Relaxed structures: Y8Bi3SbTe4

One point defect at a time was put into Y8Bi3SbTe4: Te vacancy (site 1 of 2); B interstitial. The perfect cell has 32 atoms. Its lattice was held, and the atoms relaxed.

Y8Bi3SbTe4 (R-3m), relaxed in r2SCAN:
{"group": "R-3m", "cell": {"a": 8.829, "c": 21.547}, "sites": [["Bi", "9d", 0, 0.5, 0.5], ["Sb", "3b", 0, 0, 0.5], ["Te", "3a", 0, 0, 0], ["Te", "9e", 0, 0.5, 0], ["Y", "6c", 0, 0, 0.2488], ["Y", "18h", 0.0049, 0.5024, 0.2477]]}

Y8Bi3SbTe4 (R-3m), relaxed in PBEsol:
{"group": "R-3m", "cell": {"a": 8.712, "c": 21.215}, "sites": [["Bi", "9d", 0, 0.5, 0.5], ["Sb", "3b", 0, 0, 0.5], ["Te", "3a", 0, 0, 0], ["Te", "9e", 0, 0.5, 0], ["Y", "6c", 0, 0, 0.2498], ["Y", "18h", 0.0049, 0.5024, 0.2487]]}

A neutral Te vacancy (site 1 of 2) in Y8Bi3SbTe4 (R-3m), 32-atom cell, relaxed in r2SCAN:
{"group": "R-3m", "cell": {"a": 8.829, "c": 43.095}, "sites": [["Bi", "18h", 0.0013, 0.5007, 0.7493], ["Sb", "6c", 0, 0, 0.2515], ["Te", "3b", 0, 0, 0.5], ["Te", "9d", 0, 0.5, 0.5], ["Te", "9e", 0, 0.5, 0], ["Y", "6c", 0, 0, 0.1236], ["Y", "6c", 0, 0, 0.375], ["Y", "18h", 0.0028, 0.5014, 0.3747], ["Y", "18h", 0.0047, 0.5023, 0.8768]]}

A neutral Te vacancy (site 1 of 2) in Y8Bi3SbTe4 (R-3m), 32-atom cell, relaxed in PBEsol:
{"group": "R-3m", "cell": {"a": 8.712, "c": 42.43}, "sites": [["Bi", "18h", 0.001, 0.5005, 0.7494], ["Sb", "6c", 0, 0, 0.2514], ["Te", "3b", 0, 0, 0.5], ["Te", "9d", 0, 0.5, 0.5], ["Te", "9e", 0, 0.5, 0], ["Y", "6c", 0, 0, 0.1241], ["Y", "6c", 0, 0, 0.3745], ["Y", "18h", 0.0029, 0.5015, 0.3746], ["Y", "18h", 0.0046, 0.5023, 0.8762]]}

A neutral B interstitial in Y8Bi3SbTe4 (R-3m), 32-atom cell, relaxed in r2SCAN:
33
Lattice="-8.8286 0 0 -4.4143 -7.6458 0 4.4143 -2.5486 14.365" pbc="T T T"
Te -6.679 -3.871 0.261
Y -8.944 -5.186 1.826
Y -2.26 -1.349 1.845
Y -4.431 -5.128 1.92
Y -6.629 -1.271 1.856
Bi -6.706 -6.427 3.571
Bi -8.851 -2.615 3.561
Sb -4.461 -2.563 3.58
Bi -2.25 -6.424 3.661
Y -4.528 -7.724 5.32
Y -6.604 -3.872 5.312
Y -2.284 -3.793 5.309
Y -8.849 -7.742 5.376
Te -4.413 -5.18 7.136
Te -0.034 -5.086 7.11
Te 2.106 -1.349 7.091
Te -2.248 -1.329 7.215
Y -2.127 -6.521 8.937
Y -6.668 -6.31 8.945
Y -4.613 -2.643 8.9
Y 0.008 -2.57 9.034
Bi -8.645 -7.846 10.645
Sb -4.505 -7.592 10.682
Bi -2.374 -3.823 10.657
Bi 2.097 -3.848 10.898
B -2.655 -6.246 11.323
Y -2.246 -8.614 12.407
Y -0.39 -5.369 12.388
Y -6.566 -8.962 12.565
Y -4.458 -5.174 12.653
Te 2.066 -6.418 14.345
Te 0.019 -2.643 14.292
Te -0.063 -10.169 14.357

A neutral B interstitial in Y8Bi3SbTe4 (R-3m), 32-atom cell, relaxed in PBEsol:
33
Lattice="-8.7124 0 0 -4.3562 -7.5452 0 4.3562 -2.5151 14.1432" pbc="T T T"
Te -6.588 -3.821 0.264
Y -8.849 -5.12 1.751
Y -2.213 -1.34 1.803
Y -6.549 -1.238 1.792
Y -4.364 -5.066 1.879
Bi -6.64 -6.337 3.501
Bi -8.719 -2.593 3.506
Sb -4.411 -2.517 3.511
Bi -2.217 -6.341 3.62
Y -4.495 -7.621 5.242
Y -2.267 -3.725 5.236
Y -8.728 -7.645 5.33
Y -6.499 -3.83 5.253
Te -4.34 -5.124 7.032
Te -0.04 -5.001 6.98
Te 2.052 -1.33 6.959
Te -2.215 -1.316 7.135
Y -2.074 -6.446 8.749
Y -4.584 -2.602 8.728
Y -6.599 -6.21 8.783
Y 0.023 -2.549 8.891
Bi -8.536 -7.747 10.493
Sb -4.438 -7.461 10.511
Bi -2.372 -3.79 10.487
Bi 2.085 -3.804 10.759
B -2.577 -6.175 11.151
Y -2.229 -8.517 12.248
Y -0.367 -5.28 12.228
Y -6.469 -8.847 12.405
Y -4.389 -5.112 12.517
Te -0.072 -10.023 14.125
Te 2.019 -6.325 14.112
Te 0.042 -2.627 14.059
